Relaxed structures: NdAlGe

Biaxial strain was applied to NdAlGe in the (001) plane. Positive strain is tensile. The atoms and the rest of the lattice relaxed, so that the only stress is the imposed one.

NdAlGe (I41md), spin-polarized, relaxed in LAK (VASP):
{"group": "I4_1md", "cell": {"a": 4.357, "c": 14.837}, "sites": [["Al", "4a", 0, 0, 0.083], ["Ge", "4a", 0, 0, 0.2493], ["Nd", "4a", 0, 0, 0.6662]]}

NdAlGe (I41md), -1.2% biaxial strain in the (001) plane, spin-polarized, relaxed in LDA (VASP):
{"group": "I4_1md", "cell": {"a": 4.113, "c": 14.729}, "sites": [["Al", "4a", 0, 0, 0.0836], ["Ge", "4a", 0, 0, 0.248], ["Nd", "4a", 0, 0, 0.667]]}

NdAlGe (I41md), +1.2% biaxial strain in the (001) plane, spin-polarized, relaxed in LDA (VASP):
{"group": "I4_1md", "cell": {"a": 4.213, "c": 14.499}, "sites": [["Al", "4a", 0, 0, 0.0831], ["Ge", "4a", 0, 0, 0.2494], ["Nd", "4a", 0, 0, 0.666]]}

NdAlGe (I41md), +2.4% biaxial strain in the (001) plane, spin-polarized, relaxed in LDA (VASP):
{"group": "I4_1md", "cell": {"a": 4.263, "c": 14.357}, "sites": [["Al", "4a", 0, 0, 0.0827], ["Ge", "4a", 0, 0, 0.2504], ["Nd", "4a", 0, 0, 0.6654]]}

NdAlGe (I41md), +2.4% biaxial strain in the (001) plane, spin-polarized, relaxed in LAK (VASP):
{"group": "I4_1md", "cell": {"a": 4.465, "c": 14.658}, "sites": [["Al", "4a", 0, 0, 0.083], ["Ge", "4a", 0, 0, 0.2509], ["Nd", "4a", 0, 0, 0.6646]]}

NdAlGe (I41md), +2.4% biaxial strain in the (001) plane, other dimensions held, spin-polarized, relaxed in LDA (VASP):
{"group": "I4_1md", "cell": {"a": 4.263, "c": 14.615}, "sites": [["Al", "4a", 0, 0, 0.0831], ["Ge", "4a", 0, 0, 0.2495], ["Nd", "4a", 0, 0, 0.6659]]}
